Tetragonal VRhGa from first principles

VRhGa was derived from VRuGa (I4mm) by replacing Ru by Rh.

r2SCAN: meta-GGA DFT, gave the structure
PBEsol: plane-wave DFT, relaxed for itself

Computing times, on virtual CPUs of a shared Intel Xeon server
Method | k-points | One run
r2SCAN | 13×13×13 | 55 s on 1 CPU
PBEsol | 13×13×13 | 45 s on 1 CPU
r2SCAN+rVV10 | 13×13×13 | 51 s on 1 CPU
HSE03 | 11×11×11 | 1.7 min on 4 CPUs
HSE06 | 11×11×11 | 75 s on 4 CPUs
One run is the wall time to compute the 3-atom cell from scratch, at fixed geometry with those k-points, plus any analysis of its bands, orbitals and charges, which differs between methods.

The plasma energy is the unscreened one, from the bands' slopes on the Fermi surface, which was sampled on a fine grid of its own, and not on the k-mesh. It is not the plasmon's energy, which is shifted by transitions between bands. Among metals that have been measured, Drude fits to optical data mostly come within 10% of such values for simple and noble metals. They are up to about 40% lower for transition metals and their compounds, and lower still for strongly correlated ones. The mean over directions is a root mean square. The resistivity is only the part that phonons cause in a perfect, ordered crystal, by the Boltzmann equation with harmonic phonons and no thermal expansion. In tests, half of 74 compounds measured 1.1 to 2 times r2SCAN's value, or 1.2 to 2.1 times PBEsol's, in part from their defects. A quarter measured more, carbides often several times as much, and a few about a third less than was computed. The mean over directions is the inverse of the mean conductivity, and is near a polycrystal's value.

The crystal is tetragonal (I4mm). Its primitive cell in fractional coordinates:
a, b, c = 2.836, 2.836, 5.439 Å; α, β, γ = 105.11°, 74.89°, 90°
V 0.005 0.995 0.9899
Ga 0.676 0.324 0.6479
Rh 0.3402 0.6598 0.3196

Property | Method and value
Formation energy (eV/atom) | r2SCAN gives −0.470, PBEsol gives −0.453
Volume per atom (Å³) | r2SCAN gives 13.55, PBEsol gives 13.37
Resistivity from phonons at 300 K (mean over directions), in μΩ cm | PBEsol gives 42.0
Drude plasma energy (mean over directions), in eV | r2SCAN gives 3.96, PBEsol gives 3.80

It has no band gap in r2SCAN, and the states at the Fermi level are mainly V d and Rh d. It has none in HSE03 or HSE06 either.

At 0 K, r2SCAN finds an imaginary vibration in a supercell of 648 atoms, which may only come from too few k-points, though PBEsol finds no imaginary vibration in a supercell of 375 atoms.